Monoclinic YScIn2N4 from first principles

The starting structure is that of ScN (Fm-3m), with 1/2 of the Sc replaced by In and 1/4 of the Sc replaced by Y in one ordered arrangement.

VASP relaxed the cell in r2SCAN, with PBE PAW potentials (N, Sc_sv, Y_sv, In_d), a 520 eV cutoff, Gaussian smearing of 0.02 eV. A copy was also relaxed with PBEsol (VASP) and the machine-learned potential PET-OMAD-S.

Computing times, on virtual CPUs of a shared server
Method | k-points | One run
r2SCAN (VASP) | 4×7×2 | not given
r2SCAN (GPAW) | 4×7×2 | 13 min on 8 CPUs
PBEsol (VASP) | 4×7×2 | not given
LAK (VASP) | 4×7×2 | not given
PET-OMAD-S | n/a | under 1 s on 1 CPU
One run is the wall time to compute the 16-atom cell from scratch, at fixed geometry with those k-points, plus any analysis of its bands, orbitals and charges, which differs between methods.

The crystal is monoclinic (Pm). Its primitive cell in fractional coordinates:
a, b, c = 5.731, 3.339, 10.918 Å; α, β, γ = 90°, 99.6°, 90°
N 0.6308 0 0.876
N 0.3808 0.5 0.6298
N 0.1128 0 0.3725
N 0.8674 0.5 0.1237
N 0.1299 0.5 0.8752
N 0.8711 0 0.6314
N 0.6218 0.5 0.371
N 0.3843 0 0.1194
Sc 0.7522 0.5 0.7508
Sc 0.5046 0.5 0.9998
Y 0.0035 0 0.0005
Y 0.4943 0 0.498
In 0.2468 0.5 0.246
In 0.2559 0 0.754
In 0.9965 0.5 0.5035
In 0.7475 0 0.2485

Y has 6 N at 2.33 to 2.39 Å; Sc has 6 N at 2.28 to 2.36 Å; In has 6 N at 2.30 to 2.40 Å.

Property | r2SCAN | PBEsol | PET-OMAD-S
Band gap (eV) | 1.61 | 1.18 | n/a
Formation energy (eV/atom) | −1.007 | −0.894 | −0.888
Volume per atom (Å³) | 12.88 | 12.67 | 12.64
Bulk modulus (GPa) | n/a | n/a | 174
Harmonic-mean electron mass (m_e) | 0.263 | 0.239 | n/a
Harmonic-mean hole mass (m_e) | 0.65 | 0.65 | n/a

In r2SCAN the gap is direct; the valence edge is mainly N p; the conduction edge is mainly Sc d and In s.

At 0 K, PET-OMAD-S finds no imaginary vibration in a supercell of 32 atoms.